Relaxed structures: Se3S2

In Se3S2, every S atom was replaced by O or Te. Each began in the structure of Se3S2, and the atoms and the lattice relaxed within its symmetry.

Se3S2 (Cc), relaxed in rev-vdW-DF2 (VASP):
{"group": "Cc", "cell": {"a": 8.867, "b": 13.101, "c": 6.021, "beta": 115.62}, "sites": [["S", "4a", 0.1661, 0.0724, 0.4079], ["S", "4a", 0.3021, 0.3208, 0.968], ["Se", "4a", 0.0281, 0.0584, 0.012], ["Se", "4a", 0.1588, 0.3544, 0.5663], ["Se", "4a", 0.3772, 0.1572, 0.0202]]}

Se3Te2 (Cc), relaxed in rev-vdW-DF2 (VASP):
{"group": "Cc", "cell": {"a": 8.762, "b": 13.739, "c": 6.484, "beta": 116.78}, "sites": [["Se", "4a", 0.0331, 0.0458, 0.0144], ["Se", "4a", 0.156, 0.3735, 0.5584], ["Se", "4a", 0.3544, 0.1358, 0.9803], ["Te", "4a", 0.2029, 0.0978, 0.4407], ["Te", "4a", 0.2858, 0.3195, 0.9805]]}
